Computed properties of TiMoAl2 (Amm2)

This crystal was derived from TiTaAl2 (Amm2; itself made from TiAl by substitution) by replacing Ta by Mo.

We optimised the atoms and lattice with plane-wave PBEsol in Quantum ESPRESSO, keeping the symmetry. We then ran SCAN (VASP) on the result. For comparison we relaxed it with the machine-learned potential SevenNet-l3i5.

Computing times, on virtual CPUs of a shared server
Method | k-points | One run
PBEsol (Quantum ESPRESSO) | 11×5×5 | 8.2 min on 8 CPUs
SCAN (VASP) | 11×5×5 | not given
SevenNet-l3i5 | n/a | under 1 s on 1 CPU
One run is the wall time to compute the 12-atom cell from scratch, at fixed geometry with those k-points, plus any analysis of its bands, orbitals and charges, which differs between methods.

A machine-learned potential finds that this structure, once disturbed, distorts and gains at least 7 meV per atom. The density of states is a broadened average over interpolated bands, and can be 20% or more from the value at the Fermi level itself.

data_TiMoAl2
_symmetry_space_group_name_H-M 'Amm2'
_symmetry_Int_Tables_number 38
_cell_length_a 2.736
_cell_length_b 5.46
_cell_length_c 24.515
_cell_angle_alpha 90
_cell_angle_beta 90
_cell_angle_gamma 90
loop_
_atom_site_label
_atom_site_fract_x
_atom_site_fract_y
_atom_site_fract_z
Al1 0 0.2464 0.249
Al2 0 0.2505 0.418
Al3 0 0.2476 0.0832
Ti1 0.5 0 0.8327
Ti2 0.5 0 0.3343
Ti3 0.5 0 0.666
Mo1 0.5 0 0.5007
Mo2 0.5 0 0.0004
Mo3 0.5 0 0.1655

Method | Formation energy (eV/atom) | Volume per atom (Å³) | Density of states within 0.4 eV of E_F (states/eV per atom)
PBEsol | −0.247 | 15.26 | 0.77
SevenNet-l3i5 | −0.229 | 15.69 | n/a
SCAN | n/a | n/a | 0.65

It has no band gap in PBEsol, and the states at the Fermi level are mainly Mo d and Ti d. The force field EAM disagrees on the volume per atom, giving 17.35 Å³.

At 0 K, SevenNet-l3i5 finds it unstable, with imaginary vibration at the zone centre (down to 55i cm⁻¹).